Relaxed structures: NbCuNi6

Hydrostatic pressure was applied to NbCuNi6. The atoms and the lattice relaxed at each pressure.

NbCuNi6 (Cmmm), relaxed in AM05 (VASP):
{"group": "Cmmm", "cell": {"a": 5.084, "b": 6.984, "c": 5.09}, "sites": [["Cu", "2a", 0, 0, 0], ["Nb", "2c", 0, 0.5, 0.5], ["Ni", "2b", 0, 0.5, 0], ["Ni", "2d", 0, 0, 0.5], ["Ni", "8m", 0.25, 0.25, 0.2413]]}

NbCuNi6 (Cmmm), relaxed in BEEF-vdW (VASP):
{"group": "Cmmm", "cell": {"a": 5.189, "b": 7.114, "c": 5.187}, "sites": [["Cu", "2a", 0, 0, 0], ["Nb", "2c", 0, 0.5, 0.5], ["Ni", "2b", 0, 0.5, 0], ["Ni", "2d", 0, 0, 0.5], ["Ni", "8m", 0.25, 0.25, 0.2433]]}

NbCuNi6 (Cmmm), at 2 GPa, relaxed in r2SCAN (our DFT code):
{"group": "Cmmm", "cell": {"a": 5.083, "b": 6.983, "c": 5.088}, "sites": [["Cu", "2a", 0, 0, 0], ["Nb", "2c", 0, 0.5, 0.5], ["Ni", "2b", 0, 0.5, 0], ["Ni", "2d", 0, 0, 0.5], ["Ni", "8m", 0.25, 0.25, 0.2415]]}

NbCuNi6 (Cmmm), at 2 GPa, relaxed in PBEsol (our DFT code):
{"group": "Cmmm", "cell": {"a": 5.062, "b": 6.977, "c": 5.066}, "sites": [["Cu", "2a", 0, 0, 0], ["Nb", "2c", 0, 0.5, 0.5], ["Ni", "2b", 0, 0.5, 0], ["Ni", "2d", 0, 0, 0.5], ["Ni", "8m", 0.25, 0.25, 0.2419]]}

NbCuNi6 (Cmmm), at 2 GPa, relaxed in BEEF-vdW (VASP):
{"group": "Cmmm", "cell": {"a": 5.17, "b": 7.09, "c": 5.168}, "sites": [["Cu", "2a", 0, 0, 0], ["Nb", "2c", 0, 0.5, 0.5], ["Ni", "2b", 0, 0.5, 0], ["Ni", "2d", 0, 0, 0.5], ["Ni", "8m", 0.25, 0.25, 0.2431]]}

NbCuNi6 (Cmmm), at 2 GPa, relaxed in r2SCAN+SOC (our DFT code):
{"group": "Cmmm", "cell": {"a": 5.082, "b": 6.989, "c": 5.086}, "sites": [["Cu", "2a", 0, 0, 0], ["Nb", "2c", 0, 0.5, 0.5], ["Ni", "2b", 0, 0.5, 0], ["Ni", "2d", 0, 0, 0.5], ["Ni", "8m", 0.25, 0.25, 0.2415]]}

NbCuNi6 (Cmmm), at 4 GPa, relaxed in r2SCAN (our DFT code):
{"group": "Cmmm", "cell": {"a": 5.068, "b": 6.964, "c": 5.073}, "sites": [["Cu", "2a", 0, 0, 0], ["Nb", "2c", 0, 0.5, 0.5], ["Ni", "2b", 0, 0.5, 0], ["Ni", "2d", 0, 0, 0.5], ["Ni", "8m", 0.25, 0.25, 0.2414]]}

NbCuNi6 (Cmmm), at 4 GPa, relaxed in PBEsol (our DFT code):
{"group": "Cmmm", "cell": {"a": 5.047, "b": 6.958, "c": 5.051}, "sites": [["Cu", "2a", 0, 0, 0], ["Nb", "2c", 0, 0.5, 0.5], ["Ni", "2b", 0, 0.5, 0], ["Ni", "2d", 0, 0, 0.5], ["Ni", "8m", 0.25, 0.25, 0.2419]]}

NbCuNi6 (Cmmm), at 4 GPa, relaxed in BEEF-vdW (VASP):
{"group": "Cmmm", "cell": {"a": 5.151, "b": 7.067, "c": 5.15}, "sites": [["Cu", "2a", 0, 0, 0], ["Nb", "2c", 0, 0.5, 0.5], ["Ni", "2b", 0, 0.5, 0], ["Ni", "2d", 0, 0, 0.5], ["Ni", "8m", 0.25, 0.25, 0.2429]]}

NbCuNi6 (Cmmm), at 4 GPa, relaxed in r2SCAN+SOC (our DFT code):
{"group": "Cmmm", "cell": {"a": 5.067, "b": 6.969, "c": 5.072}, "sites": [["Cu", "2a", 0, 0, 0], ["Nb", "2c", 0, 0.5, 0.5], ["Ni", "2b", 0, 0.5, 0], ["Ni", "2d", 0, 0, 0.5], ["Ni", "8m", 0.25, 0.25, 0.2414]]}

NbCuNi6 (Cmmm), at 8 GPa, relaxed in r2SCAN (our DFT code):
{"group": "Cmmm", "cell": {"a": 5.039, "b": 6.928, "c": 5.045}, "sites": [["Cu", "2a", 0, 0, 0], ["Nb", "2c", 0, 0.5, 0.5], ["Ni", "2b", 0, 0.5, 0], ["Ni", "2d", 0, 0, 0.5], ["Ni", "8m", 0.25, 0.25, 0.2412]]}

NbCuNi6 (Cmmm), at 8 GPa, relaxed in PBEsol (our DFT code):
{"group": "Cmmm", "cell": {"a": 5.019, "b": 6.922, "c": 5.024}, "sites": [["Cu", "2a", 0, 0, 0], ["Nb", "2c", 0, 0.5, 0.5], ["Ni", "2b", 0, 0.5, 0], ["Ni", "2d", 0, 0, 0.5], ["Ni", "8m", 0.25, 0.25, 0.2417]]}

NbCuNi6 (Cmmm), at 8 GPa, relaxed in AM05 (VASP):
{"group": "Cmmm", "cell": {"a": 5.026, "b": 6.907, "c": 5.033}, "sites": [["Cu", "2a", 0, 0, 0], ["Nb", "2c", 0, 0.5, 0.5], ["Ni", "2b", 0, 0.5, 0], ["Ni", "2d", 0, 0, 0.5], ["Ni", "8m", 0.25, 0.25, 0.2409]]}

NbCuNi6 (Cmmm), at 8 GPa, relaxed in BEEF-vdW (VASP):
{"group": "Cmmm", "cell": {"a": 5.117, "b": 7.024, "c": 5.117}, "sites": [["Cu", "2a", 0, 0, 0], ["Nb", "2c", 0, 0.5, 0.5], ["Ni", "2b", 0, 0.5, 0], ["Ni", "2d", 0, 0, 0.5], ["Ni", "8m", 0.25, 0.25, 0.2426]]}

NbCuNi6 (Cmmm), at 8 GPa, relaxed in r2SCAN+SOC (our DFT code):
{"group": "Cmmm", "cell": {"a": 5.038, "b": 6.933, "c": 5.043}, "sites": [["Cu", "2a", 0, 0, 0], ["Nb", "2c", 0, 0.5, 0.5], ["Ni", "2b", 0, 0.5, 0], ["Ni", "2d", 0, 0, 0.5], ["Ni", "8m", 0.25, 0.25, 0.2413]]}

NbCuNi6 (Cmmm), at 8 GPa, relaxed in HSE06 (our DFT code):
{"group": "Cmmm", "cell": {"a": 5.082, "b": 6.834, "c": 5.07}, "sites": [["Cu", "2a", 0, 0, 0], ["Nb", "2c", 0, 0.5, 0.5], ["Ni", "2b", 0, 0.5, 0], ["Ni", "2d", 0, 0, 0.5], ["Ni", "8m", 0.25, 0.25, 0.2432]]}
